Relaxed structures: Fe2Co3Ni3

The amount of Zn in Fe2Co3Ni3 was varied, by putting it in place of one Ni atom (next to 4 Co, 4 Fe and 4 Ni) in cells of 32 and 16 atoms. In each cell the atoms and the lattice relaxed.

Zn substituting for Ni (next to 4 Co, 4 Fe and 4 Ni) in Fe2Co3Ni3 (P4mm), 8.33% Zn, spin-polarized, relaxed in PBEsol (VASP):
{"group": "I4mm", "cell": {"a": 7.007, "c": 13.86}, "sites": [["Co", "2a", 0, 0, 0.2522], ["Co", "2a", 0, 0, 0.7482], ["Co", "4b", 0, 0.5, 0.2504], ["Co", "8d", 0, 0.249, 0.875], ["Co", "8d", 0, 0.2544, 0.3744], ["Fe", "8c", 0.2461, 0.2461, 0.9977], ["Fe", "8c", 0.2497, 0.2497, 0.7512], ["Ni", "2a", 0, 0, 0.0004], ["Ni", "4b", 0, 0.5, 0.4997], ["Ni", "8d", 0, 0.2491, 0.1257], ["Ni", "8d", 0, 0.2531, 0.6256], ["Zn", "2a", 0, 0, 0.5007]]}

Zn substituting for Ni (next to 4 Co, 4 Fe and 4 Ni) in Fe2Co3Ni3 (P4mm), 16.7% Zn, spin-polarized, relaxed in PBEsol (VASP):
{"group": "I4mm", "cell": {"a": 4.991, "c": 13.768}, "sites": [["Co", "2a", 0, 0, 0.0022], ["Co", "2a", 0, 0, 0.4992], ["Co", "8c", 0.246, 0.246, 0.6242], ["Fe", "4b", 0, 0.5, 0.0013], ["Fe", "4b", 0, 0.5, 0.2472], ["Ni", "2a", 0, 0, 0.7495], ["Ni", "8c", 0.2473, 0.2473, 0.8761], ["Zn", "2a", 0, 0, 0.2509]]}
